Relaxed structures: K2TlAsCl6

One point defect at a time was put into K2TlAsCl6: Tl-on-K antisite (site 1 of 2); Tl interstitial. The perfect cell has 30 atoms. Its lattice was held, and the atoms relaxed.

K2TlAsCl6 (R3), relaxed in r2SCAN (VASP):
{"group": "R3", "cell": {"a": 7.554, "c": 19.015}, "sites": [["As", "3a", 0, 0, 0.7022], ["Cl", "9b", 0.0329, 0.4182, 0.4419], ["Cl", "9b", 0.0895, 0.7051, 0.29], ["K", "3a", 0, 0, 0.4878], ["K", "3a", 0, 0, 0.9981], ["Tl", "3a", 0, 0, 0.2092]]}

K2TlAsCl6 (R3), relaxed in PBEsol (Quantum ESPRESSO):
{"group": "R3", "cell": {"a": 7.457, "c": 18.97}, "sites": [["As", "3a", 0, 0, 0.7023], ["Cl", "9b", 0.0299, 0.4185, 0.4418], ["Cl", "9b", 0.0896, 0.7084, 0.2898], ["K", "3a", 0, 0, 0.489], ["K", "3a", 0, 0, 0.9982], ["Tl", "3a", 0, 0, 0.2087]]}

A neutral Tl-on-K antisite (site 1 of 2) in K2TlAsCl6 (R3), 30-atom cell, relaxed in r2SCAN (VASP):
30
Lattice="3.7772 6.5423 0 7.5544 0 0 0 0 -19.0147" pbc="T T T"
Tl 0 0 -18.902
Cl 8.874 2.859 -18.245
Cl 5.593 3.97 -18.245
Cl 8.196 6.256 -18.245
Tl 3.777 2.181 -16.591
K 7.554 4.362 -15.653
Cl 2.083 0.321 -14.73
Cl 6.235 1.643 -14.73
Cl 3.014 4.578 -14.73
As 0 0 -13.332
K 3.777 2.181 -12.629
Cl 8.337 1.836 -11.843
Cl 4.976 4.947 -11.843
Cl 9.35 6.302 -11.843
Tl 7.554 4.362 -10.3
K 0 0 -9.264
Cl 3.024 0.205 -8.395
Cl 5.865 2.516 -8.395
Cl 2.443 3.821 -8.395
As 3.777 2.181 -6.997
K 7.554 4.362 -6.31
Cl 4.959 0.586 -5.502
Cl 1.805 1.955 -5.502
Cl 4.567 4.002 -5.502
Tl 0 0 -4.013
K 3.777 2.181 -2.875
Cl 6.877 2.367 -2.104
Cl 9.62 4.773 -2.104
Cl 6.166 5.945 -2.104
As 7.554 4.362 -0.712

A neutral Tl-on-K antisite (site 1 of 2) in K2TlAsCl6 (R3), 30-atom cell, relaxed in PBEsol (Quantum ESPRESSO):
30
Lattice="3.7286 6.4581 0 7.4572 0 0 0 0 -18.9695" pbc="T T T"
Tl 0 0 -18.93
Cl 8.754 2.8 -18.18
Cl 5.505 3.935 -18.18
Cl 8.112 6.181 -18.18
Tl 3.729 2.153 -16.557
K 7.457 4.305 -15.617
Cl 2.064 0.348 -14.685
Cl 6.124 1.614 -14.685
Cl 2.998 4.497 -14.685
As 0 0 -13.305
K 3.729 2.153 -12.588
Cl 8.211 1.84 -11.808
Cl 4.946 4.885 -11.808
Cl 9.215 6.191 -11.808
Tl 7.457 4.305 -10.266
K 0 0 -9.269
Cl 3 0.191 -8.377
Cl 5.792 2.502 -8.377
Cl 2.394 3.765 -8.377
As 3.729 2.153 -6.993
K 7.457 4.305 -6.299
Cl 4.928 0.575 -5.492
Cl 1.762 1.903 -5.492
Cl 4.495 3.981 -5.492
Tl 0 0 -3.988
K 3.729 2.153 -2.926
Cl 6.785 2.324 -2.088
Cl 9.509 4.715 -2.088
Cl 6.077 5.878 -2.088
As 7.457 4.305 -0.692

A neutral Tl interstitial in K2TlAsCl6 (R3), 30-atom cell, spin-polarized, relaxed in r2SCAN (VASP):
31
Lattice="3.7772 6.5423 0 7.5544 0 0 0 0 -19.0147" pbc="T T T"
Cl 8.94 2.769 -18.595
Cl 5.314 3.918 -18.595
Cl 8.122 6.484 -18.595
Tl 3.681 2.21 -16.807
K 7.459 4.39 -16.223
Cl 1.875 0.233 -15.111
Cl 6.296 1.634 -15.111
Cl 2.873 4.762 -15.111
As 7.459 0.029 -13.633
K 3.681 2.21 -13.345
Cl 5.048 0.042 -11.64
Cl 8.675 2.11 -11.64
Cl 4.875 4.477 -11.64
Tl 7.459 4.39 -10.208
Tl 3.681 2.21 -9.77
K 7.459 0.029 -9.737
Cl 2.254 0.223 -7.687
Cl 6.115 1.967 -7.687
Cl 2.675 4.439 -7.687
K 7.459 4.39 -6.357
As 3.681 2.21 -6.154
Tl 7.459 0.029 -5.621
Cl 4.396 0.482 -4.842
Cl 1.828 2.454 -4.842
Cl 4.82 3.693 -4.842
Cl 6.948 2.439 -2.397
Cl 9.404 4.924 -2.397
Cl 6.024 5.809 -2.397
K 3.681 2.21 -1.913
As 7.459 4.39 -1.159
K 7.459 0.029 -0.089

A neutral Tl interstitial in K2TlAsCl6 (R3), 30-atom cell, spin-polarized, relaxed in PBEsol (Quantum ESPRESSO):
31
Lattice="3.7286 6.4581 0 7.4572 0 0 0 0 -18.9695" pbc="T T T"
Cl 8.809 2.762 -18.536
Cl 5.278 3.867 -18.536
Cl 8.001 6.372 -18.536
Tl 3.634 2.181 -16.764
K 7.362 4.334 -16.148
Cl 1.872 0.267 -15.018
Cl 6.173 1.613 -15.018
Cl 2.857 4.664 -15.018
As 7.362 0.028 -13.527
K 3.634 2.181 -13.3
Cl 5.078 0.021 -11.654
Cl 8.498 2.011 -11.654
Cl 4.783 4.512 -11.654
Tl 7.362 4.334 -10.269
Tl 3.634 2.181 -9.791
K 7.362 0.028 -9.655
Cl 2.293 0.276 -7.7
Cl 5.954 1.973 -7.7
Cl 2.654 4.295 -7.7
K 7.362 4.334 -6.329
As 3.634 2.181 -6.181
Tl 7.362 0.028 -5.601
Cl 4.377 0.451 -4.828
Cl 1.765 2.403 -4.828
Cl 4.761 3.689 -4.828
Cl 6.842 2.37 -2.381
Cl 9.324 4.865 -2.381
Cl 5.922 5.767 -2.381
K 3.634 2.181 -1.926
As 7.362 4.334 -1.118
K 7.362 0.028 -0.178
